Relaxed structures: In5AlAs6

The amount of Sn in In5AlAs6 was varied, by putting it in place of one As atom (site 3 of 6) in cells of 48, 24 and 12 atoms. In each cell the atoms and the lattice relaxed.

In5AlAs6 (Cm), relaxed in PBE:
{"group": "Cm", "cell": {"a": 22.447, "b": 4.318, "c": 7.482, "beta": 109.46}, "sites": [["Al", "2a", 0.2918, 0.5, 0.4581], ["As", "2a", 0.001, 0.5, 0.4999], ["As", "2a", 0.1666, 0, 0.8339], ["As", "2a", 0.1736, 0.5, 0.3398], ["As", "2a", 0.3289, 0, 0.6472], ["As", "2a", 0.3308, 0.5, 0.1795], ["As", "2a", 0.4996, 0.5, 0.001], ["In", "2a", 0.1265, 0, 0.1298], ["In", "2a", 0.1266, 0.5, 0.6231], ["In", "2a", 0.2919, 0, 0.9581], ["In", "2a", 0.4563, 0, 0.7873], ["In", "2a", 0.4567, 0.5, 0.2924]]}

Sn substituting for As (site 3 of 6) in In5AlAs6 (Cm), 4.17% Sn, relaxed in PBE:
48
Lattice="-2.5015 -8.6804 7.0875 2.5216 -8.6824 -7.0828 11.2451 2.1573 -0.0199" pbc="T T T"
As 2.538 -8.682 -7.055
In 6.276 -10.892 -4.458
In 9.987 -8.695 -4.471
In 9.972 -4.342 -4.494
In 2.547 -8.682 -4.382
In 6.257 -6.518 -4.429
As 12.493 -8.693 -3.571
As 12.478 -4.355 -3.583
As 8.774 -10.871 -3.548
As 5.055 -8.726 -3.465
As 8.768 -6.517 -3.55
As 5.049 -4.308 -3.467
Al 5.034 -4.208 -0.955
In 1.324 -15.203 -0.884
Al 5 -13.045 -0.871
In 1.304 -10.854 -0.885
In 8.759 -10.884 -0.884
Al 5.048 -8.817 -0.948
In 1.216 -6.503 -0.889
In 8.686 -6.532 -0.891
In 1.303 -2.165 -0.888
In 8.708 -2.145 -0.883
As 3.893 -15.195 -0.062
As 7.379 -13.035 -0.075
As 3.888 -10.905 -0.085
As 7.401 -8.734 -0.07
Sn 3.935 -6.52 -0.103
As 7.391 -4.328 -0.069
As 3.882 -2.123 -0.083
As 7.352 0.01 -0.058
As 0.044 -13.036 0.021
As 11.229 -6.541 -0.001
As 11.237 -2.16 0.006
In 3.76 -10.819 2.62
In 7.471 -8.678 2.606
In 7.47 -4.361 2.608
In 0.038 -13.025 2.692
In 0.033 -8.686 2.692
In 3.7 -6.515 2.698
In 0.027 -4.338 2.698
As 6.258 -10.853 3.541
As 9.981 -8.7 3.513
As 9.982 -4.358 3.51
As 6.24 -6.521 3.558
As 2.504 -8.697 3.707
As 2.501 -4.337 3.705
Al 2.483 -8.66 6.215
In 6.224 -6.517 6.216

Sn substituting for As (site 3 of 6) in In5AlAs6 (Cm), 8.33% Sn, relaxed in PBE:
24
Lattice="0.0019 8.7372 0.0063 2.4949 4.364 -7.0545 -11.3272 -2.1868 -0.0384" pbc="T T T"
As -8.8 2.182 -7.068
As 2.442 8.715 -7.045
In -1.317 6.554 -4.475
In -8.818 2.189 -4.4
In -5.039 4.365 -4.412
In -8.822 6.539 -4.407
In -5.039 8.737 -4.361
In -1.294 10.917 -4.444
As 1.181 6.549 -3.559
As -2.526 4.366 -3.541
As -2.519 8.736 -3.507
As 1.229 10.92 -3.539
As -6.308 2.184 -3.431
As -6.309 6.546 -3.425
In -10.043 0.008 -0.917
Al -6.238 2.048 -0.918
In -10.089 4.341 -0.922
In -2.591 4.357 -0.879
Al -6.218 6.688 -0.901
In -2.475 0.017 -0.845
Sn -7.403 4.365 -0.16
As -7.448 0 -0.087
As -3.897 2.148 -0.09
As -3.86 6.594 -0.071

Sn substituting for As (site 3 of 6) in In5AlAs6 (Cm), 16.7% Sn, relaxed in PBE:
12
Lattice="-0.0031 4.3474 -0.0025 -2.5537 -0.0023 7.1483 11.4925 -2.1822 0.0021" pbc="T T T"
As 11.458 2.166 0.046
In 7.604 -0.006 2.645
In -0.033 -0.001 2.736
In 3.826 2.166 2.742
As 10.128 -0.01 3.562
As 6.365 2.167 3.603
As 2.53 -0.007 3.677
Al 2.78 -0.004 6.154
In -1.334 2.174 6.246
In 6.407 2.166 6.277
Sn 1.371 2.168 7.043
As 5.065 -0.009 7.092

Sn substituting for As (site 3 of 6) in In5AlAs6 (Cm), 16.7% Sn, relaxed in r2SCAN:
12
Lattice="0.0001 4.2888 -0.0006 -2.524 -0.0011 7.0621 11.3585 -2.1442 0.0015" pbc="T T T"
As 11.328 2.144 0.045
In 7.517 0.001 2.611
In -0.028 0 2.7
In 3.784 2.143 2.71
As 10.01 0 3.513
As 2.5 0 3.634
As 6.294 2.145 3.563
Al 2.747 -0.003 6.085
In -1.316 2.143 6.166
In 6.339 2.144 6.205
As 5.01 0 7.008
Sn 1.347 2.142 6.967
